Relaxed structures: ZnMn3O7

In ZnMn3O7, one Zn atom in 4 was replaced by Li, Ag or Cd. All runs used one cell of 44 atoms, in which the atoms and the lattice relaxed.

ZnMn3O7 (R-3), spin-polarized, not the ground state, relaxed in r2SCAN:
{"group": "R-3", "cell": {"a": 7.526, "c": 14.297}, "sites": [["Mn", "18f", 0.0498, 0.2448, 0.6652], ["O", "6c", 0, 0, 0.2644], ["O", "18f", 0.0444, 0.2379, 0.4001], ["O", "18f", 0.0533, 0.2583, 0.9279], ["Zn", "6c", 0, 0, 0.128]]}

ZnMn3O7 (R-3), spin-polarized, not the ground state, relaxed in HSE06:
{"group": "R-3", "cell": {"a": 7.509, "c": 14.489}, "sites": [["Mn", "18f", 0.0499, 0.2449, 0.6657], ["O", "6c", 0, 0, 0.2648], ["O", "18f", 0.0442, 0.2373, 0.3981], ["O", "18f", 0.0528, 0.2584, 0.9295], ["Zn", "6c", 0, 0, 0.1285]]}

ZnMn3O7 (R-3), spin-polarized, not the ground state, relaxed in r2SCAN0:
{"group": "R-3", "cell": {"a": 7.475, "c": 14.283}, "sites": [["Mn", "18f", 0.0498, 0.2449, 0.6652], ["O", "6c", 0, 0, 0.2652], ["O", "18f", 0.0444, 0.2381, 0.3992], ["O", "18f", 0.0534, 0.2586, 0.9289], ["Zn", "6c", 0, 0, 0.1286]]}

Li substituting for Zn in ZnMn3O7 (R-3), 1 in 4, spin-polarized, not the ground state, relaxed in r2SCAN:
{"group": "R3", "cell": {"a": 7.511, "c": 28.591}, "sites": [["Li", "3a", 0, 0, 0.9345], ["Mn", "9b", 0.0509, 0.8053, 0.1674], ["Mn", "9b", 0.0531, 0.8055, 0.6674], ["Mn", "9b", 0.1362, 0.4203, 0.999], ["Mn", "9b", 0.1399, 0.4241, 0.4992], ["O", "3a", 0, 0, 0.1321], ["O", "3a", 0, 0, 0.3675], ["O", "3a", 0, 0, 0.6324], ["O", "3a", 0, 0, 0.8663], ["O", "9b", 0.0445, 0.8056, 0.7996], ["O", "9b", 0.0447, 0.8063, 0.3], ["O", "9b", 0.0531, 0.7949, 0.536], ["O", "9b", 0.0537, 0.7941, 0.0365], ["O", "9b", 0.1287, 0.4085, 0.1305], ["O", "9b", 0.13, 0.4102, 0.632], ["O", "9b", 0.1398, 0.4288, 0.367], ["O", "9b", 0.14, 0.4287, 0.8666], ["Zn", "3a", 0, 0, 0.064], ["Zn", "3a", 0, 0, 0.4355], ["Zn", "3a", 0, 0, 0.564]]}

Li substituting for Zn in ZnMn3O7 (R-3), 1 in 4, spin-polarized, not the ground state, relaxed in PBEsol:
{"group": "R3", "cell": {"a": 7.481, "c": 28.668}, "sites": [["Li", "3a", 0, 0, 0.0656], ["Mn", "9b", 0.0492, 0.2425, 0.1675], ["Mn", "9b", 0.0493, 0.2464, 0.6675], ["Mn", "9b", 0.1388, 0.7176, 0.4995], ["Mn", "9b", 0.1391, 0.7198, 0.9993], ["O", "3a", 0, 0, 0.1338], ["O", "3a", 0, 0, 0.3678], ["O", "3a", 0, 0, 0.6322], ["O", "3a", 0, 0, 0.8682], ["O", "9b", 0.0444, 0.2372, 0.2997], ["O", "9b", 0.0446, 0.2376, 0.8003], ["O", "9b", 0.0527, 0.2564, 0.0344], ["O", "9b", 0.0532, 0.2583, 0.5362], ["O", "9b", 0.1271, 0.7201, 0.6301], ["O", "9b", 0.128, 0.7196, 0.1308], ["O", "9b", 0.1393, 0.7112, 0.867], ["O", "9b", 0.1402, 0.7114, 0.3664], ["Zn", "3a", 0, 0, 0.4359], ["Zn", "3a", 0, 0, 0.5645], ["Zn", "3a", 0, 0, 0.936]]}

Ag substituting for Zn in ZnMn3O7 (R-3), 1 in 4, spin-polarized, not the ground state, relaxed in r2SCAN:
{"group": "R3", "cell": {"a": 7.53, "c": 29.352}, "sites": [["Ag", "3a", 0, 0, 0.9331], ["Mn", "9b", 0.0504, 0.8046, 0.166], ["Mn", "9b", 0.0505, 0.8063, 0.6695], ["Mn", "9b", 0.1377, 0.4226, 0.002], ["Mn", "9b", 0.1382, 0.4218, 0.4964], ["O", "3a", 0, 0, 0.1318], ["O", "3a", 0, 0, 0.3698], ["O", "3a", 0, 0, 0.6337], ["O", "3a", 0, 0, 0.8609], ["O", "9b", 0.0429, 0.8061, 0.3034], ["O", "9b", 0.0448, 0.8034, 0.7982], ["O", "9b", 0.0521, 0.7967, 0.0367], ["O", "9b", 0.0546, 0.7974, 0.5336], ["O", "9b", 0.1161, 0.3938, 0.6337], ["O", "9b", 0.1296, 0.4071, 0.1293], ["O", "9b", 0.1386, 0.4267, 0.8641], ["O", "9b", 0.142, 0.4304, 0.3685], ["Zn", "3a", 0, 0, 0.0657], ["Zn", "3a", 0, 0, 0.4364], ["Zn", "3a", 0, 0, 0.5644]]}

Ag substituting for Zn in ZnMn3O7 (R-3), 1 in 4, spin-polarized, not the ground state, relaxed in PBEsol:
{"group": "R3", "cell": {"a": 7.499, "c": 29.376}, "sites": [["Ag", "3a", 0, 0, 0.0671], ["Mn", "9b", 0.0482, 0.2443, 0.6647], ["Mn", "9b", 0.0497, 0.2446, 0.17], ["Mn", "9b", 0.1381, 0.717, 0.5008], ["Mn", "9b", 0.14, 0.7179, 0.9974], ["O", "3a", 0, 0, 0.1386], ["O", "3a", 0, 0, 0.3667], ["O", "3a", 0, 0, 0.63], ["O", "3a", 0, 0, 0.8685], ["O", "9b", 0.045, 0.2392, 0.8027], ["O", "9b", 0.0451, 0.2356, 0.2983], ["O", "9b", 0.0552, 0.2723, 0.0328], ["O", "9b", 0.0554, 0.2597, 0.5373], ["O", "9b", 0.1294, 0.7185, 0.6299], ["O", "9b", 0.1303, 0.7209, 0.1331], ["O", "9b", 0.1374, 0.7114, 0.8682], ["O", "9b", 0.1399, 0.7095, 0.3632], ["Zn", "3a", 0, 0, 0.4357], ["Zn", "3a", 0, 0, 0.5637], ["Zn", "3a", 0, 0, 0.9345]]}

Cd substituting for Zn in ZnMn3O7 (R-3), 1 in 4, spin-polarized, not the ground state, relaxed in r2SCAN:
{"group": "R3", "cell": {"a": 7.535, "c": 29.332}, "sites": [["Cd", "3a", 0, 0, 0.0677], ["Mn", "9b", 0.0481, 0.2435, 0.6647], ["Mn", "9b", 0.0503, 0.2463, 0.1704], ["Mn", "9b", 0.1378, 0.7167, 0.5007], ["Mn", "9b", 0.1398, 0.7164, 0.9971], ["O", "3a", 0, 0, 0.1389], ["O", "3a", 0, 0, 0.3662], ["O", "3a", 0, 0, 0.6302], ["O", "3a", 0, 0, 0.8682], ["O", "9b", 0.0451, 0.2367, 0.2981], ["O", "9b", 0.0453, 0.2403, 0.8026], ["O", "9b", 0.0554, 0.2714, 0.033], ["O", "9b", 0.0557, 0.2589, 0.5372], ["O", "9b", 0.1296, 0.7191, 0.6298], ["O", "9b", 0.1309, 0.7218, 0.133], ["O", "9b", 0.1368, 0.7114, 0.8683], ["O", "9b", 0.1389, 0.7091, 0.3634], ["Zn", "3a", 0, 0, 0.4348], ["Zn", "3a", 0, 0, 0.5641], ["Zn", "3a", 0, 0, 0.9351]]}

Cd substituting for Zn in ZnMn3O7 (R-3), 1 in 4, spin-polarized, not the ground state, relaxed in PBEsol:
{"group": "R3", "cell": {"a": 7.509, "c": 29.349}, "sites": [["Cd", "3a", 0, 0, 0.0675], ["Mn", "9b", 0.0482, 0.2433, 0.6646], ["Mn", "9b", 0.0503, 0.2461, 0.1702], ["Mn", "9b", 0.138, 0.7165, 0.5008], ["Mn", "9b", 0.14, 0.7163, 0.9973], ["O", "3a", 0, 0, 0.1384], ["O", "3a", 0, 0, 0.3667], ["O", "3a", 0, 0, 0.6299], ["O", "3a", 0, 0, 0.8685], ["O", "9b", 0.045, 0.2395, 0.8027], ["O", "9b", 0.045, 0.2361, 0.2983], ["O", "9b", 0.055, 0.2715, 0.0331], ["O", "9b", 0.0554, 0.2592, 0.5372], ["O", "9b", 0.1289, 0.7187, 0.6298], ["O", "9b", 0.1304, 0.7213, 0.133], ["O", "9b", 0.1376, 0.7114, 0.8681], ["O", "9b", 0.1396, 0.7092, 0.3633], ["Zn", "3a", 0, 0, 0.4351], ["Zn", "3a", 0, 0, 0.564], ["Zn", "3a", 0, 0, 0.9352]]}

Cd substituting for Zn in ZnMn3O7 (R-3), 1 in 4, spin-polarized, not the ground state, relaxed in HSE06:
{"group": "R3", "cell": {"a": 7.518, "c": 29.701}, "sites": [["Cd", "3a", 0, 0, 0.0679], ["Mn", "9b", 0.0484, 0.2437, 0.6645], ["Mn", "9b", 0.0503, 0.2461, 0.1699], ["Mn", "9b", 0.138, 0.7167, 0.501], ["Mn", "9b", 0.1398, 0.7165, 0.9974], ["O", "3a", 0, 0, 0.1386], ["O", "3a", 0, 0, 0.366], ["O", "3a", 0, 0, 0.6305], ["O", "3a", 0, 0, 0.868], ["O", "9b", 0.0447, 0.2362, 0.2992], ["O", "9b", 0.045, 0.2394, 0.8034], ["O", "9b", 0.0544, 0.2696, 0.0323], ["O", "9b", 0.0549, 0.2588, 0.5363], ["O", "9b", 0.1287, 0.7186, 0.6305], ["O", "9b", 0.1299, 0.7212, 0.1337], ["O", "9b", 0.1375, 0.7112, 0.8673], ["O", "9b", 0.1395, 0.7092, 0.3626], ["Zn", "3a", 0, 0, 0.435], ["Zn", "3a", 0, 0, 0.5645], ["Zn", "3a", 0, 0, 0.935]]}

Cd substituting for Zn in ZnMn3O7 (R-3), 1 in 4, spin-polarized, not the ground state, relaxed in r2SCAN0:
{"group": "R3", "cell": {"a": 7.483, "c": 29.3}, "sites": [["Cd", "3a", 0, 0, 0.932], ["Mn", "9b", 0.0497, 0.8063, 0.6695], ["Mn", "9b", 0.05, 0.8045, 0.1659], ["Mn", "9b", 0.1374, 0.4205, 0.4964], ["Mn", "9b", 0.1379, 0.423, 0.002], ["O", "3a", 0, 0, 0.1322], ["O", "3a", 0, 0, 0.3693], ["O", "3a", 0, 0, 0.6342], ["O", "3a", 0, 0, 0.861], ["O", "9b", 0.0426, 0.8056, 0.3037], ["O", "9b", 0.0448, 0.8035, 0.7988], ["O", "9b", 0.0525, 0.7961, 0.0364], ["O", "9b", 0.0552, 0.7973, 0.5332], ["O", "9b", 0.1183, 0.3964, 0.6342], ["O", "9b", 0.13, 0.4076, 0.13], ["O", "9b", 0.1383, 0.4262, 0.8637], ["O", "9b", 0.1414, 0.4298, 0.368], ["Zn", "3a", 0, 0, 0.0652], ["Zn", "3a", 0, 0, 0.4355], ["Zn", "3a", 0, 0, 0.5653]]}
